Relaxed structures: MgPd3O6

In MgPd3O6, one Mg atom in 4 was replaced by Li or Na. All runs used one cell of 40 atoms, in which the atoms and the lattice relaxed.

MgPd3O6 (Cmmm), relaxed in r2SCAN+D3(BJ)-ATM:
{"group": "Cmmm", "cell": {"a": 7.076, "b": 9.862, "c": 3.123}, "sites": [["Mg", "2a", 0, 0, 0], ["O", "4j", 0, 0.1496, 0.5], ["O", "8p", 0.2107, 0.3736, 0], ["Pd", "2b", 0, 0.5, 0], ["Pd", "4f", 0.25, 0.25, 0.5]]}

Li substituting for Mg in MgPd3O6 (Cmmm), 1 in 4, spin-polarized, relaxed in r2SCAN:
{"group": "Immm", "cell": {"a": 7.104, "b": 9.944, "c": 12.379}, "sites": [["Li", "2a", 0, 0, 0], ["Mg", "2c", 0, 0, 0.5], ["Mg", "4i", 0, 0, 0.2455], ["O", "8l", 0, 0.1494, 0.3748], ["O", "8l", 0, 0.1553, 0.1265], ["O", "8n", 0.2068, 0.3712, 0.5], ["O", "8n", 0.2099, 0.3746, 0], ["O", "16o", 0.2095, 0.3736, 0.2511], ["Pd", "2b", 0, 0.5, 0.5], ["Pd", "2d", 0, 0.5, 0], ["Pd", "4j", 0, 0.5, 0.2521], ["Pd", "16o", 0.2496, 0.2512, 0.1249]]}

Li substituting for Mg in MgPd3O6 (Cmmm), 1 in 4, spin-polarized, relaxed in PBEsol:
{"group": "Immm", "cell": {"a": 7.065, "b": 9.899, "c": 12.389}, "sites": [["Li", "2a", 0, 0, 0], ["Mg", "2c", 0, 0, 0.5], ["Mg", "4i", 0, 0, 0.2455], ["O", "8l", 0, 0.1501, 0.3747], ["O", "8l", 0, 0.1554, 0.1261], ["O", "8n", 0.2083, 0.3718, 0.5], ["O", "8n", 0.2109, 0.3748, 0], ["O", "16o", 0.2105, 0.3739, 0.251], ["Pd", "2b", 0, 0.5, 0.5], ["Pd", "2d", 0, 0.5, 0], ["Pd", "4j", 0, 0.5, 0.2519], ["Pd", "16o", 0.2496, 0.2511, 0.1249]]}

Li substituting for Mg in MgPd3O6 (Cmmm), 1 in 4, spin-polarized, relaxed in r2SCAN+D3(BJ)-ATM:
{"group": "Immm", "cell": {"a": 7.092, "b": 9.926, "c": 12.348}, "sites": [["Li", "2a", 0, 0, 0], ["Mg", "2c", 0, 0, 0.5], ["Mg", "4i", 0, 0, 0.2455], ["O", "8l", 0, 0.1492, 0.3748], ["O", "8l", 0, 0.1551, 0.1264], ["O", "8n", 0.2071, 0.3714, 0.5], ["O", "8n", 0.2102, 0.3748, 0], ["O", "16o", 0.2098, 0.3738, 0.2511], ["Pd", "2b", 0, 0.5, 0.5], ["Pd", "2d", 0, 0.5, 0], ["Pd", "4j", 0, 0.5, 0.2521], ["Pd", "16o", 0.2496, 0.2512, 0.1249]]}

Na substituting for Mg in MgPd3O6 (Cmmm), 1 in 4, relaxed in r2SCAN:
{"group": "Immm", "cell": {"a": 7.12, "b": 9.978, "c": 12.41}, "sites": [["Mg", "2c", 0, 0, 0.5], ["Mg", "4i", 0, 0, 0.2475], ["Na", "2a", 0, 0, 0], ["O", "8l", 0, 0.1488, 0.3758], ["O", "8l", 0, 0.1608, 0.1322], ["O", "8n", 0.2052, 0.3693, 0.5], ["O", "8n", 0.2098, 0.3752, 0], ["O", "16o", 0.2091, 0.3737, 0.2517], ["Pd", "2b", 0, 0.5, 0.5], ["Pd", "2d", 0, 0.5, 0], ["Pd", "4j", 0, 0.5, 0.2524], ["Pd", "16o", 0.2497, 0.2473, 0.3747]]}

Na substituting for Mg in MgPd3O6 (Cmmm), 1 in 4, relaxed in PBEsol:
{"group": "Immm", "cell": {"a": 7.085, "b": 9.934, "c": 12.419}, "sites": [["Mg", "2c", 0, 0, 0.5], ["Mg", "4i", 0, 0, 0.2475], ["Na", "2a", 0, 0, 0], ["O", "8l", 0, 0.1494, 0.3758], ["O", "8l", 0, 0.161, 0.1322], ["O", "8n", 0.206, 0.3696, 0.5], ["O", "8n", 0.2106, 0.3755, 0], ["O", "16o", 0.2099, 0.374, 0.2516], ["Pd", "2b", 0, 0.5, 0.5], ["Pd", "2d", 0, 0.5, 0], ["Pd", "4j", 0, 0.5, 0.2524], ["Pd", "16o", 0.2497, 0.2473, 0.3747]]}

Na substituting for Mg in MgPd3O6 (Cmmm), 1 in 4, relaxed in r2SCAN+D3(BJ)-ATM:
{"group": "Immm", "cell": {"a": 7.108, "b": 9.961, "c": 12.38}, "sites": [["Mg", "2c", 0, 0, 0.5], ["Mg", "4i", 0, 0, 0.2474], ["Na", "2a", 0, 0, 0], ["O", "8l", 0, 0.1487, 0.3757], ["O", "8l", 0, 0.1607, 0.1321], ["O", "8n", 0.2055, 0.3695, 0.5], ["O", "8n", 0.2101, 0.3754, 0], ["O", "16o", 0.2094, 0.3739, 0.2517], ["Pd", "2b", 0, 0.5, 0.5], ["Pd", "2d", 0, 0.5, 0], ["Pd", "4j", 0, 0.5, 0.2524], ["Pd", "16o", 0.2497, 0.2473, 0.3747]]}
